Crystal record: TaV2C2 (Immm)

TaV2C2 was derived from ZrNb2C2 (Immm) by replacing Nb by V, then replacing Zr by Ta.

How was it computed?
r2SCAN: meta-GGA DFT (our DFT code), gave the structure
HSE06: hybrid DFT (our DFT code), relaxed for itself
PBEsol: plane-wave DFT (our DFT code), relaxed for itself
RPA@r2SCAN: random-phase approximation (VASP), at the r2SCAN geometry

Computing times, on virtual CPUs of a shared AMD EPYC server
Method | k-points | One run
r2SCAN (our DFT code) | 12×12×12 | 55 s on 1 CPU
r2SCAN (VASP) | 12×12×12 | not given
PBEsol (our DFT code) | 12×12×12 | 32 s on 1 CPU
r2SCAN+rVV10 (VASP) | 12×12×12 | not given
r2SCAN-L (VASP) | 12×12×12 | not given
HSE06 (our DFT code) | 10×10×10 | 50 s on 6 CPUs
RPA@r2SCAN (VASP) | n/a | not given
PBEsol+DMFT (w2dynamics) | 12×12×12 | not given
One run is the wall time to compute the 5-atom cell from scratch, at fixed geometry with those k-points, plus any analysis of its bands, orbitals and charges, which differs between methods. The RPA's time for a cell covers about twenty starts of its program, on the primitive cell and several k-meshes, which count as one run. DMFT's k-points and times are for primitive cells, which can have fewer atoms, and one run covers its bands and all the iterations of its loop.

The formation energy's elemental references include diamond-cubic C. The RPA's numerical error is about 5 meV per atom in a crystal with a clear gap and 15 in one without, or at times three times that, so it doesn't resolve smaller differences. HSE06 tends to make a metal's bands too wide and its moments too large, so a GGA is often nearer to measurement. The density of states is a broadened average over interpolated bands, and can be 20% or more from the value at the Fermi level itself.

Where are the atoms?
data_TaV2C2
_symmetry_space_group_name_H-M 'Immm'
_symmetry_Int_Tables_number 71
_cell_length_a 3.012
_cell_length_b 4.02
_cell_length_c 9.385
_cell_angle_alpha 90
_cell_angle_beta 90
_cell_angle_gamma 90
loop_
_atom_site_label
_atom_site_fract_x
_atom_site_fract_y
_atom_site_fract_z
C1 0.5 0 0.1676
Ta1 0 0 0
V1 0 0 0.31

What is known of its stability?
At 0 K, PBEsol finds no imaginary vibration at the zone centre.

What does the calculation predict?
Property | r2SCAN | HSE06 | PBEsol | RPA@r2SCAN
Formation energy (eV/atom) | −0.673 | −0.711 | −0.623 | −0.578
Volume per atom (Å³) | 11.36 | 11.18 | 11.16 | n/a
Bulk modulus (GPa) | n/a | 257 | 244 | n/a
Density of states at E_F (states/eV per atom) | 0.46 | 0.30 | 0.48 | n/a
Shear modulus (GPa) | n/a | 135 | 137 | n/a
Debye temperature from elasticity (K) | n/a | 572 | 574 | n/a

It has no band gap in r2SCAN, and the states at the Fermi level are mainly V d and Ta d. It has none in HSE06 either. Dynamical mean-field theory (PBEsol+DMFT in w2dynamics; U = 4.9 eV and J = 0.64 eV on V d) describes the paramagnet at 600 K. Such results depend on U and J. The paramagnet is a Fermi liquid. It has a mass enhancement of 1.1 and no large unscreened d moment.